Relaxed structures: TiNiSi4

Biaxial strain was applied to TiNiSi4 in the (100) plane. Positive strain is tensile. The atoms and the rest of the lattice relaxed, so that the only stress is the imposed one.

TiNiSi4 (P4/mmm), relaxed in SCAN+rVV10 (VASP):
{"group": "P4/mmm", "cell": {"a": 3.543, "c": 6.891}, "sites": [["Ni", "1a", 0, 0, 0], ["Si", "4i", 0, 0.5, 0.2196], ["Ti", "1d", 0.5, 0.5, 0.5]]}

TiNiSi4 (P4/mmm), relaxed in r2SCAN+rVV10 (our DFT code):
{"group": "P4/mmm", "cell": {"a": 3.554, "c": 6.888}, "sites": [["Ni", "1a", 0, 0, 0], ["Si", "4i", 0, 0.5, 0.2204], ["Ti", "1d", 0.5, 0.5, 0.5]]}

TiNiSi4 (P4/mmm), -1.6% biaxial strain in the (100) plane, relaxed in r2SCAN (our DFT code):
{"group": "Pmmm", "cell": {"a": 3.501, "b": 3.598, "c": 6.794}, "sites": [["Ni", "1a", 0, 0, 0], ["Si", "2r", 0, 0.5, 0.2174], ["Si", "2s", 0.5, 0, 0.2231], ["Ti", "1h", 0.5, 0.5, 0.5]]}

TiNiSi4 (P4/mmm), -1.6% biaxial strain in the (100) plane, relaxed in PBEsol (our DFT code):
{"group": "Pmmm", "cell": {"a": 3.488, "b": 3.591, "c": 6.783}, "sites": [["Ni", "1a", 0, 0, 0], ["Si", "2r", 0, 0.5, 0.2184], ["Si", "2s", 0.5, 0, 0.2248], ["Ti", "1h", 0.5, 0.5, 0.5]]}

TiNiSi4 (P4/mmm), -1.6% biaxial strain in the (100) plane, relaxed in SCAN+rVV10 (VASP):
{"group": "Pmmm", "cell": {"a": 3.487, "b": 3.585, "c": 6.78}, "sites": [["Ni", "1a", 0, 0, 0], ["Si", "2r", 0, 0.5, 0.2168], ["Si", "2s", 0.5, 0, 0.2223], ["Ti", "1h", 0.5, 0.5, 0.5]]}

TiNiSi4 (P4/mmm), -0.8% biaxial strain in the (100) plane, relaxed in r2SCAN (our DFT code):
{"group": "Pmmm", "cell": {"a": 3.529, "b": 3.577, "c": 6.849}, "sites": [["Ni", "1a", 0, 0, 0], ["Si", "2r", 0, 0.5, 0.219], ["Si", "2s", 0.5, 0, 0.2217], ["Ti", "1h", 0.5, 0.5, 0.5]]}

TiNiSi4 (P4/mmm), -0.8% biaxial strain in the (100) plane, relaxed in PBEsol (our DFT code):
{"group": "Pmmm", "cell": {"a": 3.516, "b": 3.567, "c": 6.838}, "sites": [["Ni", "1a", 0, 0, 0], ["Si", "2r", 0, 0.5, 0.2201], ["Si", "2s", 0.5, 0, 0.2232], ["Ti", "1h", 0.5, 0.5, 0.5]]}

TiNiSi4 (P4/mmm), -0.8% biaxial strain in the (100) plane, relaxed in SCAN+rVV10 (VASP):
{"group": "Pmmm", "cell": {"a": 3.515, "b": 3.564, "c": 6.835}, "sites": [["Ni", "1a", 0, 0, 0], ["Si", "2r", 0, 0.5, 0.2183], ["Si", "2s", 0.5, 0, 0.2208], ["Ti", "1h", 0.5, 0.5, 0.5]]}

TiNiSi4 (P4/mmm), +0.8% biaxial strain in the (100) plane, relaxed in r2SCAN (our DFT code):
{"group": "Pmmm", "cell": {"a": 3.539, "b": 3.586, "c": 6.959}, "sites": [["Ni", "1a", 0, 0, 0], ["Si", "2r", 0, 0.5, 0.2193], ["Si", "2s", 0.5, 0, 0.2218], ["Ti", "1h", 0.5, 0.5, 0.5]]}

TiNiSi4 (P4/mmm), +0.8% biaxial strain in the (100) plane, relaxed in PBEsol (our DFT code):
{"group": "Pmmm", "cell": {"a": 3.522, "b": 3.573, "c": 6.948}, "sites": [["Ni", "1a", 0, 0, 0], ["Si", "2r", 0, 0.5, 0.2203], ["Si", "2s", 0.5, 0, 0.2232], ["Ti", "1h", 0.5, 0.5, 0.5]]}

TiNiSi4 (P4/mmm), +0.8% biaxial strain in the (100) plane, relaxed in SCAN+rVV10 (VASP):
{"group": "Pmmm", "cell": {"a": 3.525, "b": 3.572, "c": 6.945}, "sites": [["Ni", "1a", 0, 0, 0], ["Si", "2r", 0, 0.5, 0.2184], ["Si", "2s", 0.5, 0, 0.2206], ["Ti", "1h", 0.5, 0.5, 0.5]]}

TiNiSi4 (P4/mmm), +0.8% biaxial strain in the (100) plane, relaxed in r2SCAN+rVV10 (our DFT code):
{"group": "Pmmm", "cell": {"a": 3.534, "b": 3.582, "c": 6.943}, "sites": [["Ni", "1a", 0, 0, 0], ["Si", "2r", 0, 0.5, 0.2192], ["Si", "2s", 0.5, 0, 0.2217], ["Ti", "1h", 0.5, 0.5, 0.5]]}

TiNiSi4 (P4/mmm), +1.6% biaxial strain in the (100) plane, relaxed in r2SCAN (our DFT code):
{"group": "Pmmm", "cell": {"a": 3.52, "b": 3.615, "c": 7.015}, "sites": [["Ni", "1a", 0, 0, 0], ["Si", "2r", 0, 0.5, 0.2182], ["Si", "2s", 0.5, 0, 0.2229], ["Ti", "1h", 0.5, 0.5, 0.5]]}

TiNiSi4 (P4/mmm), +1.6% biaxial strain in the (100) plane, relaxed in PBEsol (our DFT code):
{"group": "Pmmm", "cell": {"a": 3.5, "b": 3.601, "c": 7.003}, "sites": [["Ni", "1a", 0, 0, 0], ["Si", "2r", 0, 0.5, 0.219], ["Si", "2s", 0.5, 0, 0.2246], ["Ti", "1h", 0.5, 0.5, 0.5]]}

TiNiSi4 (P4/mmm), +1.6% biaxial strain in the (100) plane, relaxed in SCAN+rVV10 (VASP):
{"group": "Pmmm", "cell": {"a": 3.507, "b": 3.6, "c": 7.0}, "sites": [["Ni", "1a", 0, 0, 0], ["Si", "2r", 0, 0.5, 0.2174], ["Si", "2s", 0.5, 0, 0.2216], ["Ti", "1h", 0.5, 0.5, 0.5]]}

TiNiSi4 (P4/mmm), +1.6% biaxial strain in the (100) plane, other dimensions held, relaxed in r2SCAN (our DFT code):
{"group": "Pmmm", "cell": {"a": 3.558, "b": 3.615, "c": 7.015}, "sites": [["Ni", "1a", 0, 0, 0], ["Si", "2r", 0, 0.5, 0.2187], ["Si", "2s", 0.5, 0, 0.2215], ["Ti", "1h", 0.5, 0.5, 0.5]]}

TiNiSi4 (P4/mmm), +1.6% biaxial strain in the (100) plane, other dimensions held, relaxed in PBEsol (our DFT code):
{"group": "Pmmm", "cell": {"a": 3.545, "b": 3.601, "c": 7.003}, "sites": [["Ni", "1a", 0, 0, 0], ["Si", "2r", 0, 0.5, 0.2198], ["Si", "2s", 0.5, 0, 0.2228], ["Ti", "1h", 0.5, 0.5, 0.5]]}

TiNiSi4 (P4/mmm), +1.6% biaxial strain in the (100) plane, other dimensions held, relaxed in SCAN+rVV10 (VASP):
{"group": "Pmmm", "cell": {"a": 3.543, "b": 3.6, "c": 7.0}, "sites": [["Ni", "1a", 0, 0, 0], ["Si", "2r", 0, 0.5, 0.2179], ["Si", "2s", 0.5, 0, 0.2204], ["Ti", "1h", 0.5, 0.5, 0.5]]}
